Relaxed structures: Ca4Bi2O

In Ca4Bi2O, one Bi atom in 10 was replaced by Si, S or Sb. All runs used one cell of 35 atoms, in which the atoms and the lattice relaxed.

Ca4Bi2O (I4/mmm), relaxed in r2SCAN+D3(BJ):
{"group": "I4/mmm", "cell": {"a": 4.704, "c": 16.394}, "sites": [["Bi", "4e", 0, 0, 0.3593], ["Ca", "4c", 0, 0.5, 0], ["Ca", "4e", 0, 0, 0.1634], ["O", "2a", 0, 0, 0]]}

Si substituting for Bi in Ca4Bi2O (I4/mmm), 1 in 10, relaxed in r2SCAN:
{"group": "I4", "cell": {"a": 10.528, "c": 16.513}, "sites": [["Bi", "2a", 0, 0, 0.242], ["Bi", "8c", 0.0992, 0.3026, 0.4579], ["Bi", "8c", 0.0993, 0.2977, 0.7401], ["Ca", "2a", 0, 0, 0.4389], ["Ca", "2a", 0, 0, 0.7862], ["Ca", "4b", 0, 0.5, 0.0988], ["Ca", "8c", 0.0969, 0.2886, 0.938], ["Ca", "8c", 0.0985, 0.8031, 0.0986], ["Ca", "8c", 0.0993, 0.3002, 0.2616], ["Ca", "8c", 0.1001, 0.8016, 0.5987], ["O", "2a", 0, 0, 0.5833], ["O", "8c", 0.1003, 0.3001, 0.1006], ["Si", "2a", 0, 0, 0.9699]]}

Si substituting for Bi in Ca4Bi2O (I4/mmm), 1 in 10, relaxed in PBEsol:
{"group": "I4", "cell": {"a": 10.435, "c": 16.362}, "sites": [["Bi", "2a", 0, 0, 0.2425], ["Bi", "8c", 0.0987, 0.3027, 0.4573], ["Bi", "8c", 0.0993, 0.2979, 0.7405], ["Ca", "2a", 0, 0, 0.439], ["Ca", "2a", 0, 0, 0.7861], ["Ca", "4b", 0, 0.5, 0.0987], ["Ca", "8c", 0.0969, 0.2877, 0.9383], ["Ca", "8c", 0.0984, 0.803, 0.0986], ["Ca", "8c", 0.0994, 0.3002, 0.2609], ["Ca", "8c", 0.1002, 0.8017, 0.5987], ["O", "2a", 0, 0, 0.5834], ["O", "8c", 0.1004, 0.3001, 0.101], ["Si", "2a", 0, 0, 0.9702]]}

Si substituting for Bi in Ca4Bi2O (I4/mmm), 1 in 10, relaxed in r2SCAN+D3(BJ):
{"group": "I4", "cell": {"a": 10.465, "c": 16.38}, "sites": [["Bi", "2a", 0, 0, 0.2422], ["Bi", "8c", 0.099, 0.3023, 0.4576], ["Bi", "8c", 0.0995, 0.298, 0.7404], ["Ca", "2a", 0, 0, 0.4386], ["Ca", "2a", 0, 0, 0.7853], ["Ca", "4b", 0, 0.5, 0.0987], ["Ca", "8c", 0.097, 0.2887, 0.938], ["Ca", "8c", 0.0984, 0.8031, 0.0985], ["Ca", "8c", 0.0993, 0.3002, 0.2619], ["Ca", "8c", 0.1001, 0.8016, 0.5989], ["O", "2a", 0, 0, 0.5845], ["O", "8c", 0.1003, 0.3001, 0.1003], ["Si", "2a", 0, 0, 0.9694]]}

S substituting for Bi in Ca4Bi2O (I4/mmm), 1 in 10, relaxed in r2SCAN:
{"group": "I4", "cell": {"a": 10.516, "c": 16.504}, "sites": [["Bi", "2a", 0, 0, 0.2376], ["Bi", "8c", 0.0993, 0.2967, 0.7413], ["Bi", "8c", 0.1036, 0.3016, 0.4591], ["Ca", "2a", 0, 0, 0.4372], ["Ca", "2a", 0, 0, 0.795], ["Ca", "4b", 0, 0.5, 0.0998], ["Ca", "8c", 0.0986, 0.8023, 0.5993], ["Ca", "8c", 0.0999, 0.2994, 0.2685], ["Ca", "8c", 0.1001, 0.8019, 0.0968], ["Ca", "8c", 0.1016, 0.3059, 0.9395], ["O", "2a", 0, 0, 0.5809], ["O", "8c", 0.0988, 0.2985, 0.089], ["S", "2a", 0, 0, 0.9753]]}

S substituting for Bi in Ca4Bi2O (I4/mmm), 1 in 10, relaxed in PBEsol:
{"group": "I4", "cell": {"a": 10.442, "c": 16.367}, "sites": [["Bi", "2a", 0, 0, 0.238], ["Bi", "8c", 0.0994, 0.2968, 0.7416], ["Bi", "8c", 0.1032, 0.3016, 0.4588], ["Ca", "2a", 0, 0, 0.4373], ["Ca", "2a", 0, 0, 0.7974], ["Ca", "4b", 0, 0.5, 0.0997], ["Ca", "8c", 0.0986, 0.8024, 0.5994], ["Ca", "8c", 0.0999, 0.8018, 0.0967], ["Ca", "8c", 0.0999, 0.2994, 0.2681], ["Ca", "8c", 0.1015, 0.3049, 0.94], ["O", "2a", 0, 0, 0.58], ["O", "8c", 0.0991, 0.2986, 0.0885], ["S", "2a", 0, 0, 0.976]]}

S substituting for Bi in Ca4Bi2O (I4/mmm), 1 in 10, relaxed in r2SCAN+D3(BJ):
{"group": "I4", "cell": {"a": 10.451, "c": 16.354}, "sites": [["Bi", "2a", 0, 0, 0.2381], ["Bi", "8c", 0.0993, 0.2965, 0.7417], ["Bi", "8c", 0.1036, 0.3017, 0.4586], ["Ca", "2a", 0, 0, 0.4365], ["Ca", "2a", 0, 0, 0.7943], ["Ca", "4b", 0, 0.5, 0.1], ["Ca", "8c", 0.0985, 0.8023, 0.5994], ["Ca", "8c", 0.0998, 0.2995, 0.2672], ["Ca", "8c", 0.1001, 0.8017, 0.0972], ["Ca", "8c", 0.1015, 0.3052, 0.9388], ["O", "2a", 0, 0, 0.5815], ["O", "8c", 0.0989, 0.2986, 0.0908], ["S", "2a", 0, 0, 0.9749]]}

S substituting for Bi in Ca4Bi2O (I4/mmm), 1 in 10, relaxed in HSE06:
{"group": "I4", "cell": {"a": 10.564, "c": 16.511}, "sites": [["Bi", "2a", 0, 0, 0.2373], ["Bi", "8c", 0.0992, 0.2967, 0.7412], ["Bi", "8c", 0.1038, 0.3015, 0.4591], ["Ca", "2a", 0, 0, 0.4377], ["Ca", "2a", 0, 0, 0.7978], ["Ca", "4b", 0, 0.5, 0.0998], ["Ca", "8c", 0.0985, 0.8027, 0.5994], ["Ca", "8c", 0.0998, 0.2991, 0.2683], ["Ca", "8c", 0.1001, 0.8019, 0.0963], ["Ca", "8c", 0.1019, 0.307, 0.9401], ["O", "2a", 0, 0, 0.5801], ["O", "8c", 0.0989, 0.2986, 0.0882], ["S", "2a", 0, 0, 0.9764]]}

Sb substituting for Bi in Ca4Bi2O (I4/mmm), 1 in 10, relaxed in r2SCAN:
{"group": "I4", "cell": {"a": 10.572, "c": 16.523}, "sites": [["Bi", "2a", 0, 0, 0.2407], ["Bi", "8c", 0.0997, 0.2989, 0.7404], ["Bi", "8c", 0.1003, 0.301, 0.4593], ["Ca", "2a", 0, 0, 0.439], ["Ca", "2a", 0, 0, 0.7711], ["Ca", "4b", 0, 0.5, 0.0995], ["Ca", "8c", 0.0995, 0.2982, 0.9381], ["Ca", "8c", 0.0998, 0.8004, 0.5993], ["Ca", "8c", 0.0999, 0.3, 0.2645], ["Ca", "8c", 0.0999, 0.8004, 0.0997], ["O", "2a", 0, 0, 0.5913], ["O", "8c", 0.0999, 0.2999, 0.0976], ["Sb", "2a", 0, 0, 0.963]]}

Sb substituting for Bi in Ca4Bi2O (I4/mmm), 1 in 10, relaxed in PBEsol:
{"group": "I4", "cell": {"a": 10.479, "c": 16.368}, "sites": [["Bi", "2a", 0, 0, 0.2412], ["Bi", "8c", 0.0997, 0.2989, 0.7409], ["Bi", "8c", 0.1002, 0.3011, 0.4588], ["Ca", "2a", 0, 0, 0.4393], ["Ca", "2a", 0, 0, 0.7709], ["Ca", "4b", 0, 0.5, 0.0995], ["Ca", "8c", 0.0994, 0.2979, 0.9384], ["Ca", "8c", 0.0998, 0.8005, 0.5993], ["Ca", "8c", 0.0998, 0.3, 0.2638], ["Ca", "8c", 0.0999, 0.8004, 0.0998], ["O", "2a", 0, 0, 0.5912], ["O", "8c", 0.0999, 0.2999, 0.0978], ["Sb", "2a", 0, 0, 0.9629]]}

Sb substituting for Bi in Ca4Bi2O (I4/mmm), 1 in 10, relaxed in r2SCAN+D3(BJ):
{"group": "I4", "cell": {"a": 10.505, "c": 16.388}, "sites": [["Bi", "2a", 0, 0, 0.241], ["Bi", "8c", 0.0997, 0.2991, 0.7407], ["Bi", "8c", 0.1002, 0.3009, 0.459], ["Ca", "2a", 0, 0, 0.4382], ["Ca", "2a", 0, 0, 0.7693], ["Ca", "4b", 0, 0.5, 0.0996], ["Ca", "8c", 0.0995, 0.2981, 0.9373], ["Ca", "8c", 0.0998, 0.3, 0.2639], ["Ca", "8c", 0.0999, 0.8004, 0.5995], ["Ca", "8c", 0.0999, 0.8004, 0.0998], ["O", "2a", 0, 0, 0.5937], ["O", "8c", 0.0999, 0.2998, 0.0988], ["Sb", "2a", 0, 0, 0.9624]]}

Sb substituting for Bi in Ca4Bi2O (I4/mmm), 1 in 10, relaxed in HSE06:
{"group": "I4", "cell": {"a": 10.575, "c": 16.57}, "sites": [["Bi", "2a", 0, 0, 0.0408], ["Bi", "8c", 0.0996, 0.2988, 0.5405], ["Bi", "8c", 0.1004, 0.3012, 0.2592], ["Ca", "2a", 0, 0, 0.2392], ["Ca", "2a", 0, 0, 0.5722], ["Ca", "4b", 0, 0.5, 0.3995], ["Ca", "8c", 0.0994, 0.2982, 0.7381], ["Ca", "8c", 0.0998, 0.8005, 0.3991], ["Ca", "8c", 0.0999, 0.3001, 0.0648], ["Ca", "8c", 0.1, 0.8004, 0.8997], ["O", "2a", 0, 0, 0.39], ["O", "8c", 0.0999, 0.2999, 0.8974], ["Sb", "2a", 0, 0, 0.7633]]}
